Relaxed structures: SrPbTi2O6

Biaxial strain was applied to SrPbTi2O6 in the (110) plane. Positive strain is tensile. Indices refer to the conventional cell of the ordered crystal (I-42m). On the cubic axes of the simpler crystal in which Sr and Pb aren't told apart, (110) is of the type {100}. The atoms and the rest of the lattice relaxed, so that the only stress is the imposed one.

SrPbTi2O6 (I-42m), +0.75% biaxial strain in the (110) plane, relaxed in PBE (VASP):
{"group": "Fmm2", "cell": {"a": 7.855, "b": 7.959, "c": 7.987}, "sites": [["O", "8b", 0.25, 0.25, 0.4998], ["O", "8c", 0, 0.231, 0.7492], ["O", "8d", 0.2308, 0, 0.2502], ["Pb", "4a", 0, 0, 0.0007], ["Sr", "4a", 0, 0, 0.5005], ["Ti", "8b", 0.25, 0.25, 0.2501]]}

SrPbTi2O6 (I-42m), +1.5% biaxial strain in the (110) plane, relaxed in PBE (VASP):
{"group": "Fmm2", "cell": {"a": 7.814, "b": 8.018, "c": 8.046}, "sites": [["O", "8b", 0.25, 0.25, 0.4999], ["O", "8c", 0, 0.2303, 0.7491], ["O", "8d", 0.2298, 0, 0.25], ["Pb", "4a", 0, 0, 0.0017], ["Sr", "4a", 0, 0, 0.5008], ["Ti", "8b", 0.25, 0.25, 0.2499]]}

SrPbTi2O6 (I-42m), +2.25% biaxial strain in the (110) plane, relaxed in PBE (VASP):
{"group": "Fmm2", "cell": {"a": 7.783, "b": 8.077, "c": 8.105}, "sites": [["O", "8b", 0.25, 0.25, 0.0007], ["O", "8c", 0, 0.2297, 0.2514], ["O", "8d", 0.2289, 0, 0.7505], ["Pb", "4a", 0, 0, 0.997], ["Sr", "4a", 0, 0, 0.4987], ["Ti", "8b", 0.25, 0.25, 0.2496]]}

SrPbTi2O6 (I-42m), +2.25% biaxial strain in the (110) plane, other dimensions held, relaxed in PBE (VASP):
{"group": "Fmm2", "cell": {"a": 7.9, "b": 8.077, "c": 8.105}, "sites": [["O", "8b", 0.25, 0.25, 0.0001], ["O", "8c", 0, 0.2335, 0.2509], ["O", "8d", 0.2327, 0, 0.7505], ["Pb", "4a", 0, 0, 0.9972], ["Sr", "4a", 0, 0, 0.4993], ["Ti", "8b", 0.25, 0.25, 0.2504]]}
